Relaxed structures from a DFT study of N on O's site in GeO2 (P3121)

They can include metastable forms and reference structures, such as a clean host or a free molecule. Learned potentials proposed many of the starting structures, and made any amorphous part.

A periodic cell (24 Ge, 1 N and 47 O atoms, charge -1), relaxed in DD-RSH-CAM:
72
Lattice="-4.9875 -8.6387 0 -9.9751 0 0 0 0 -11.3487" pbc="T T T"
Ge -8.577 -6.296 -11.297
Ge -3.654 -6.234 -11.345
Ge -11.104 -1.958 -11.341
Ge -6.101 -1.947 -11.338
O -9.203 -4.789 -10.771
O -4.255 -4.73 -10.813
O -1.704 -0.455 -10.766
O -6.729 -0.433 -10.825
O -8.739 -7.456 -10.046
O -13.667 -7.333 -10.022
O -11.178 -3.048 -10.018
O -6.176 -2.977 -9.993
Ge -12.676 -8.612 -9.477
Ge -5.33 -4.404 -9.456
Ge -10.18 -4.317 -9.446
Ge -2.692 -0.02 -9.414
N -6.417 -5.676 -9.043
O -11.18 -5.595 -8.899
O -8.69 -1.252 -8.918
O -3.693 -1.332 -8.938
O -11.699 -8.172 -8.132
O -4.278 -3.903 -8.139
O -9.25 -3.822 -8.095
O -6.783 -8.249 -8.022
Ge -11.108 -6.668 -7.56
Ge -6.168 -6.653 -7.64
Ge -3.66 -2.414 -7.608
Ge -8.624 -2.319 -7.574
O -9.509 -6.893 -6.998
O -4.556 -6.949 -7.016
O -7.032 -2.555 -6.997
O -2.056 -2.63 -7.012
O -4.52 -1.753 -6.26
O -6.973 -6.155 -6.158
O -12.025 -6.077 -6.236
O -9.53 -1.724 -6.242
Ge -8.588 -6.309 -5.665
Ge -3.672 -6.308 -5.713
Ge -6.114 -1.96 -5.677
Ge -1.162 -1.98 -5.702
O -9.198 -4.799 -5.117
O -4.225 -4.786 -5.136
O -6.704 -0.452 -5.112
O -1.748 -0.484 -5.117
O -11.18 -3.047 -4.351
O -8.727 -7.382 -4.32
O -13.676 -7.343 -4.331
O -6.189 -3.036 -4.337
Ge -12.661 -8.602 -3.777
Ge -10.172 -4.311 -3.791
Ge -5.192 -4.324 -3.799
Ge -2.715 -0.006 -3.788
O -11.17 -5.574 -3.213
O -6.192 -5.601 -3.249
O -3.7 -1.299 -3.247
O -8.669 -1.244 -3.22
O -4.227 -3.859 -2.451
O -9.198 -3.824 -2.462
O -6.728 -8.176 -2.449
O -11.686 -8.141 -2.442
Ge -6.121 -6.667 -1.902
Ge -11.091 -6.637 -1.862
Ge -3.626 -2.354 -1.893
Ge -8.593 -2.328 -1.89
O -9.494 -6.858 -1.307
O -4.519 -6.89 -1.338
O -6.992 -2.557 -1.336
O -2.019 -2.566 -1.334
O -12.018 -6.018 -0.558
O -7.017 -6.027 -0.594
O -9.501 -1.734 -0.558
O -4.512 -1.696 -0.585

A periodic cell (24 Ge, 1 N and 47 O atoms, charge +1), relaxed in DD-RSH-CAM:
72
Lattice="-4.9875 -8.6387 0 -9.9751 0 0 0 0 -11.3487" pbc="T T T"
Ge -1.151 -1.984 -11.328
Ge -8.572 -6.36 -10.898
O -4.223 -4.818 -10.94
O -1.907 -0.539 -10.81
O -6.718 -0.436 -10.805
O -9.237 -4.834 -10.552
O -6.813 -6.331 -10.516
O -13.667 -7.345 -10.063
O -6.187 -3.046 -10.104
O -11.271 -3.067 -10.003
O -9.034 -7.636 -9.847
Ge -5.277 -4.412 -9.625
Ge -7.73 -0.016 -9.485
Ge -2.891 -0.214 -9.438
N -6.471 -5.729 -9.265
Ge -10.32 -4.313 -9.327
O -8.768 -1.278 -8.962
O -3.815 -1.555 -8.933
O -11.341 -5.575 -8.776
O -6.87 -8.336 -8.139
O -11.8 -8.219 -8.095
O -4.447 -4.071 -8.14
O -9.367 -3.816 -7.997
Ge -6.297 -6.77 -7.752
Ge -3.779 -2.585 -7.565
Ge -8.732 -2.289 -7.573
Ge -11.215 -6.725 -7.507
O -4.711 -6.958 -7.025
O -2.17 -2.819 -7.006
O -7.133 -2.496 -7.005
O -9.625 -6.918 -6.92
O -7.097 -6.025 -6.412
O -9.661 -1.659 -6.279
O -4.609 -1.841 -6.247
O -12.146 -6.226 -6.134
Ge -3.822 -6.239 -5.764
Ge -1.278 -2.027 -5.766
Ge -8.647 -6.208 -5.702
Ge -6.226 -1.895 -5.697
O -1.969 -0.514 -5.354
O -9.226 -4.692 -5.153
O -4.285 -4.685 -5.241
O -6.784 -0.358 -5.123
O -8.583 -7.208 -4.298
O -11.226 -2.99 -4.337
O -6.296 -2.947 -4.328
O -13.81 -7.247 -4.173
Ge -7.647 -8.581 -3.899
Ge -5.184 -4.151 -3.859
Ge -10.142 -4.2 -3.783
Ge -12.517 -8.496 -3.675
O -5.962 -5.59 -3.312
O -3.675 -1.086 -3.153
O -11.006 -5.511 -3.102
O -8.658 -0.971 -3.052
O -6.329 -8.237 -2.822
Ge -5.16 -7.016 -2.844
O -4.154 -3.721 -2.573
O -11.427 -8.024 -2.456
O -9.126 -3.666 -2.516
Ge -3.558 -2.258 -1.906
Ge -10.791 -6.56 -1.762
Ge -8.588 -2.204 -1.838
O -4.196 -7.011 -1.461
O -1.962 -2.572 -1.378
O -6.96 -2.456 -1.387
O -9.174 -6.734 -1.145
O -4.456 -1.696 -0.557
O -11.802 -6.055 -0.457
O -9.502 -1.717 -0.469
Ge -13.457 -6.293 -0.053
Ge -6.066 -1.912 -0.025

A periodic cell (24 Ge and 48 O atoms), relaxed in HSE06:
72
Lattice="-4.9875 -8.6387 0 -9.9751 0 0 0 0 -11.3487" pbc="T T T"
Ge -13.604 -6.348 -11.323
Ge -6.119 -2.038 -11.339
O -9.483 -4.476 -11.035
O -1.924 -0.184 -11.028
O -4.17 -4.79 -10.785
O -6.695 -0.488 -10.813
O -13.741 -7.441 -9.971
O -6.269 -3.132 -9.989
O -8.815 -6.565 -9.846
O -1.318 -2.274 -9.819
Ge -7.706 -0.092 -9.455
Ge -9.682 -5.059 -9.372
Ge -5.21 -4.398 -9.446
Ge -2.172 -0.751 -9.368
O -6.182 -5.756 -8.983
O -8.689 -1.437 -8.979
O -11.241 -5.583 -8.794
O -3.742 -1.277 -8.814
O -6.481 -8.443 -8.093
O -11.753 -8.293 -8.063
O -8.97 -4.133 -8.096
O -4.298 -3.951 -8.038
Ge -6.062 -6.828 -7.624
Ge -8.554 -2.516 -7.627
Ge -11.172 -6.764 -7.497
Ge -3.681 -2.43 -7.493
O -6.917 -2.634 -7.056
O -9.51 -7 -7.042
O -4.432 -6.957 -7.038
O -2.029 -2.689 -7.015
O -6.971 -6.208 -6.276
O -9.457 -1.907 -6.27
O -11.968 -6.135 -6.093
O -4.484 -1.771 -6.099
Ge -8.598 -6.382 -5.702
Ge -11.08 -2.063 -5.685
Ge -3.653 -6.316 -5.627
Ge -6.145 -1.982 -5.646
O -6.757 -0.432 -5.17
O -9.189 -4.844 -5.148
O -4.235 -4.758 -5.143
O -1.681 -0.516 -5.137
O -13.785 -7.389 -4.261
O -8.717 -7.438 -4.325
O -11.191 -3.1 -4.29
O -6.283 -3.052 -4.277
Ge -10.185 -4.42 -3.785
Ge -5.241 -4.349 -3.785
Ge -2.699 -0.086 -3.79
Ge -7.746 -0.049 -3.791
O -6.22 -5.711 -3.35
O -11.246 -5.688 -3.255
O -8.712 -1.417 -3.349
O -3.741 -1.364 -3.244
O -11.742 -8.299 -2.411
O -6.72 -8.263 -2.416
O -9.192 -3.989 -2.412
O -4.26 -3.963 -2.399
Ge -11.123 -6.764 -1.892
Ge -6.134 -6.704 -1.921
Ge -8.609 -2.422 -1.931
Ge -3.623 -2.434 -1.878
O -9.465 -6.942 -1.391
O -6.991 -2.668 -1.358
O -1.974 -2.65 -1.366
O -4.522 -6.958 -1.338
O -7.011 -5.859 -0.67
O -9.47 -1.593 -0.663
O -11.965 -6.157 -0.501
O -4.476 -1.819 -0.496
Ge -8.656 -6.009 -0.172
Ge -1.135 -1.739 -0.145

A periodic cell (24 Ge and 48 O atoms), relaxed in DD-RSH-CAM:
72
Lattice="-4.9875 -8.6387 0 -9.9751 0 0 0 0 -11.3487" pbc="T T T"
Ge -6.049 -2.114 -11.299
O -9.752 -4.156 -11.18
O -1.683 -0.692 -10.943
O -6.643 -0.583 -10.805
O -4.214 -4.827 -10.691
O -13.726 -7.492 -10.113
O -6.219 -3.173 -9.942
O -9.148 -6.03 -9.811
O -11.005 -2.681 -9.72
Ge -7.647 -0.03 -9.526
Ge -10.038 -4.489 -9.423
Ge -5.245 -4.472 -9.366
Ge -1.923 -1.109 -9.301
O -6.163 -5.86 -8.945
O -3.508 -1.59 -8.857
O -8.621 -1.293 -8.907
O -11.416 -5.253 -8.704
O -6.399 -8.596 -8.152
O -11.694 -8.062 -8.242
O -9.053 -3.887 -8.147
O -4.352 -4.04 -7.951
Ge -6.062 -6.981 -7.648
Ge -11.196 -6.56 -7.594
Ge -8.534 -2.373 -7.577
Ge -3.629 -2.577 -7.443
O -9.593 -6.881 -7.09
O -4.463 -7.033 -7.029
O -6.936 -2.572 -6.992
O -1.983 -2.665 -6.939
O -7.016 -6.448 -6.326
O -9.461 -1.775 -6.258
O -12.037 -6.115 -6.161
O -4.455 -1.808 -6.159
Ge -8.628 -6.474 -5.749
Ge -3.675 -6.367 -5.661
Ge -11.031 -2.031 -5.626
Ge -6.078 -1.976 -5.633
O -6.639 -0.434 -5.154
O -9.082 -4.937 -5.125
O -4.326 -4.876 -5.12
O -1.641 -0.553 -4.996
O -8.789 -7.585 -4.439
O -13.716 -7.441 -4.318
O -11.056 -3.139 -4.327
O -6.171 -3.028 -4.281
Ge -10.078 -4.444 -3.818
Ge -5.236 -4.367 -3.756
Ge -7.656 -0.04 -3.83
Ge -2.73 -0.092 -3.745
O -8.526 -1.443 -3.381
O -11.174 -5.649 -3.289
O -6.332 -5.578 -3.252
O -3.603 -1.449 -3.157
O -9.086 -3.972 -2.487
O -11.731 -8.22 -2.448
O -6.944 -8.089 -2.359
O -4.214 -3.995 -2.426
Ge -8.463 -2.445 -1.993
Ge -11.195 -6.684 -1.922
Ge -6.359 -6.568 -1.844
Ge -3.541 -2.533 -1.823
O -9.611 -6.761 -1.278
O -4.768 -6.846 -1.286
O -1.948 -2.908 -1.282
O -6.917 -2.717 -1.313
O -9.414 -1.66 -0.798
O -12.15 -6.089 -0.637
O -7.232 -5.765 -0.588
O -4.433 -1.935 -0.484
Ge -8.886 -5.722 -0.121
Ge -10.875 -2.208 -0.115
Ge -3.75 -6.327 -0.02

A periodic cell (24 Ge, 1 N and 47 O atoms, charge +5), relaxed in HSE06:
72
Lattice="-4.9875 -8.6387 0 -9.9751 0 0 0 0 -11.3487" pbc="T T T"
Ge -3.641 -6.026 -11.311
O -9.221 -4.386 -10.882
O -6.912 -0.269 -10.943
O -4.046 -4.407 -10.812
O -1.913 -0.412 -10.716
O -13.884 -7.116 -9.953
O -6.148 -2.84 -9.956
O -11.166 -2.666 -9.937
O -6.856 -6.374 -9.73
Ge -12.854 -8.489 -9.544
Ge -10.231 -4.17 -9.486
Ge -4.572 -3.402 -9.502
Ge -2.189 -1.234 -9.189
O -11.306 -5.449 -9.077
N -6.083 -6.399 -9.002
O -8.861 -1.181 -9.02
O -3.71 -1.958 -8.935
O -11.829 -8.098 -8.199
O -9.251 -3.808 -8.118
O -4.467 -4.291 -7.983
O -1.689 -0.105 -7.994
Ge -11.222 -6.562 -7.717
Ge -8.626 -2.247 -7.666
O -9.599 -6.797 -7.171
O -7.027 -2.478 -7.087
O -4.589 -7.376 -6.72
O -2.109 -2.983 -6.74
Ge -3.804 -3.404 -6.642
Ge -6.205 -7.941 -6.526
O -12.155 -5.88 -6.392
O -9.634 -1.621 -6.353
O -7.078 -6.464 -6.312
O -4.531 -1.955 -6.063
Ge -8.734 -6.343 -5.75
Ge -6.231 -1.879 -5.675
Ge -13.61 -6.397 -5.641
Ge -11.06 -2.176 -5.581
O -4.241 -4.672 -5.309
O -1.7 -0.463 -5.179
O -6.735 -0.295 -5.194
O -9.177 -4.779 -5.108
O -8.872 -7.435 -4.387
O -6.429 -3.011 -4.341
O -13.636 -7.199 -4.115
O -11.034 -2.971 -4.062
Ge -12.666 -8.613 -3.769
Ge -5.327 -4.234 -3.85
Ge -7.801 -8.596 -3.715
Ge -10.194 -4.46 -3.744
O -6.151 -5.72 -3.543
O -8.695 -1.362 -3.43
O -11.31 -5.67 -3.286
O -3.67 -1.388 -3.341
O -4.321 -3.902 -2.488
O -11.71 -8.307 -2.35
O -6.747 -8.142 -2.416
O -9.154 -3.999 -2.277
Ge -6.097 -6.561 -2.006
Ge -8.583 -2.256 -1.964
Ge -11.222 -6.719 -1.869
Ge -3.715 -2.38 -1.901
O -9.527 -6.708 -1.425
O -2.075 -2.665 -1.357
O -4.563 -6.74 -1.262
O -7.043 -2.625 -1.31
O -7.059 -5.636 -0.854
Ge -8.738 -5.271 -0.92
O -9.534 -1.498 -0.73
O -4.556 -1.627 -0.583
O -11.983 -5.958 -0.519
Ge -1.173 -1.734 -0.244
Ge -6.202 -1.791 -0.019

A periodic cell (24 Ge, 1 N and 47 O atoms, charge +5), relaxed in DD-RSH-CAM:
72
Lattice="-4.9875 -8.6387 0 -9.9751 0 0 0 0 -11.3487" pbc="T T T"
Ge -3.645 -6.04 -11.313
O -9.257 -4.408 -10.901
O -6.904 -0.327 -10.925
O -4.021 -4.456 -10.749
O -1.914 -0.454 -10.704
O -13.842 -7.152 -10.002
O -6.065 -2.832 -9.965
O -11.114 -2.655 -9.935
O -6.819 -6.457 -9.791
Ge -12.825 -8.487 -9.56
Ge -10.201 -4.152 -9.495
Ge -4.535 -3.427 -9.483
Ge -2.148 -1.267 -9.192
N -6.124 -6.411 -9.023
O -11.272 -5.391 -9.045
O -8.826 -1.135 -8.982
O -3.616 -2.042 -8.938
O -11.816 -8.032 -8.255
O -9.229 -3.749 -8.164
O -4.481 -4.274 -7.963
O -1.676 -0.18 -7.976
Ge -11.256 -6.519 -7.725
Ge -8.644 -2.212 -7.659
O -9.684 -6.734 -7.106
O -7.085 -2.437 -7.039
O -4.664 -7.373 -6.67
Ge -3.82 -3.438 -6.617
O -2.149 -3.01 -6.647
Ge -6.246 -7.983 -6.528
O -12.254 -5.891 -6.455
O -9.702 -1.634 -6.393
O -7.156 -6.552 -6.345
O -4.572 -2.017 -6.062
Ge -13.654 -6.406 -5.651
Ge -8.762 -6.369 -5.728
Ge -6.242 -1.903 -5.658
Ge -11.084 -2.173 -5.571
O -4.26 -4.692 -5.313
O -1.711 -0.474 -5.182
O -6.719 -0.342 -5.154
O -9.142 -4.83 -5.042
O -8.857 -7.474 -4.401
O -6.407 -3.041 -4.353
O -13.582 -7.206 -4.152
O -10.932 -2.938 -4.068
Ge -5.307 -4.237 -3.861
Ge -12.638 -8.599 -3.766
Ge -7.781 -8.595 -3.723
Ge -10.157 -4.428 -3.73
O -6.088 -5.715 -3.539
O -8.633 -1.331 -3.377
O -11.291 -5.594 -3.268
O -3.585 -1.391 -3.326
O -6.745 -8.088 -2.461
O -4.309 -3.86 -2.535
O -11.703 -8.232 -2.378
O -9.142 -3.964 -2.271
Ge -6.116 -6.533 -2.018
Ge -11.23 -6.666 -1.896
Ge -3.702 -2.378 -1.916
Ge -8.575 -2.236 -1.943
O -9.56 -6.626 -1.458
O -2.103 -2.654 -1.314
O -7.08 -2.619 -1.253
O -4.628 -6.679 -1.224
Ge -8.752 -5.226 -0.952
O -7.104 -5.623 -0.919
O -9.571 -1.532 -0.748
O -12.025 -5.973 -0.56
O -4.583 -1.652 -0.642
Ge -1.177 -1.756 -0.225
Ge -6.179 -1.812 -0.013
